Relaxed structures: RhTe2

In RhTe2, every Rh atom was replaced by Cr or Ir. Each began in the structure of RhTe2, and the atoms and the lattice relaxed within its symmetry.

RhTe2 (P-3m1), relaxed in rVV10:
{"group": "P-3m1", "cell": {"a": 3.992, "c": 5.554}, "sites": [["Rh", "1a", 0, 0, 0], ["Te", "2d", "1/3", "2/3", 0.2534]]}

IrTe2 (P-3m1), relaxed in rVV10:
{"group": "P-3m1", "cell": {"a": 4.017, "c": 5.568}, "sites": [["Ir", "1a", 0, 0, 0], ["Te", "2d", "1/3", "2/3", 0.2514]]}

CrTe2 (P-3m1), held on the lattice of RhTe2, spin-polarized, relaxed in rVV10:
{"group": "P-3m1", "cell": {"a": 3.992, "c": 5.557}, "sites": [["Cr", "1a", 0, 0, 0], ["Te", "2d", "1/3", "2/3", 0.2582]]}
